Relaxed structures: LiP5

Films of LiP5 with (100) faces were cut to different thicknesses. Each has the bulk's composition, and bare surfaces. The in-plane lattice was held at the bulk's, and all atoms relaxed.

LiP5 (Pna21), relaxed in PBE (Quantum ESPRESSO):
{"group": "Pna2_1", "cell": {"a": 10.504, "b": 6.695, "c": 6.616}, "sites": [["Li", "4a", 0.0776, 0.5367, 0.5519], ["P", "4a", 0.0845, 0.0853, 0.9254], ["P", "4a", 0.093, 0.099, 0.4104], ["P", "4a", 0.129, 0.6119, 0.1864], ["P", "4a", 0.1917, 0.9454, 0.6674], ["P", "4a", 0.1929, 0.923, 0.1674]]}

The (100) surface of LiP5 (Pna21), 5.2 Å film, relaxed in PBE (Quantum ESPRESSO):
12
Lattice="6.6951 0 0 0 6.6159 0 0 0 16.6229" pbc="T T F"
P 2.577 2.945 6.415
Li 0.064 3.341 6.64
P 3.797 6.17 6.578
P 5.403 1.151 7.027
P 3.34 1.37 7.795
P 3.548 4.27 7.881
P 0.2 0.962 8.742
P 6.687 4.678 8.828
P 2.056 4.459 9.596
Li 3.411 0.033 9.983
P 0.45 2.862 10.045
P 5.925 6.253 10.208

The (100) surface of LiP5 (Pna21), 10.5 Å film, relaxed in PBE (Quantum ESPRESSO):
24
Lattice="6.6951 0 0 0 6.6159 0 0 0 21.8727" pbc="T T F"
P 3.116 3.125 6.348
P 3.977 6.329 6.483
Li 5.821 3.497 6.673
P 5.74 1.023 7.087
P 3.65 1.502 7.765
P 3.849 4.533 7.88
P 0.539 4.244 8.904
P 0.245 0.792 8.982
P 2.563 4.623 9.668
P 6.113 2.618 10.028
P 5.941 5.716 10.05
Li 2.847 0.489 10.15
Li 3.848 3.797 11.723
P 0.754 2.408 11.823
P 0.582 5.926 11.845
P 4.132 1.315 12.205
P 6.45 4.1 12.891
P 6.156 0.936 12.969
P 2.846 1.225 13.993
P 3.046 4.81 14.108
P 0.955 4.331 14.786
Li 0.874 0.189 15.2
P 2.718 3.021 15.39
P 3.579 6.433 15.525

The (100) surface of LiP5 (Pna21), 15.7 Å film, relaxed in PBE (Quantum ESPRESSO):
36
Lattice="6.6951 0 0 0 6.6159 0 0 0 27.1225" pbc="T T F"
P 3.117 3.153 6.335
P 4.012 6.348 6.496
Li 5.789 3.531 6.634
P 5.787 1.06 7.063
P 3.693 1.54 7.746
P 3.831 4.551 7.885
P 0.496 4.323 8.887
P 0.283 0.9 8.977
P 2.526 4.647 9.661
P 6.086 2.703 10.019
P 5.932 5.844 10.006
Li 2.877 0.486 10.105
Li 3.551 3.597 11.767
P 0.531 6.016 11.823
P 0.627 2.597 11.894
P 4.038 1.127 12.289
P 6.124 1.004 12.946
P 6.293 4.309 12.94
P 2.946 1.001 14.183
P 2.776 4.312 14.177
P 0.69 4.435 14.834
P 3.974 5.905 15.228
P 3.878 2.708 15.3
Li 0.204 0.289 15.355
Li 6.225 3.794 17.018
P 2.585 2.536 17.117
P 2.739 6.011 17.104
P 5.874 1.339 17.461
P 3.63 4.208 18.146
P 3.843 1.015 18.236
P 0.483 1.243 19.237
P 0.346 4.848 19.377
P 2.44 4.368 20.059
Li 2.442 0.223 20.489
P 0.665 3.04 20.626
P 6.465 6.461 20.788
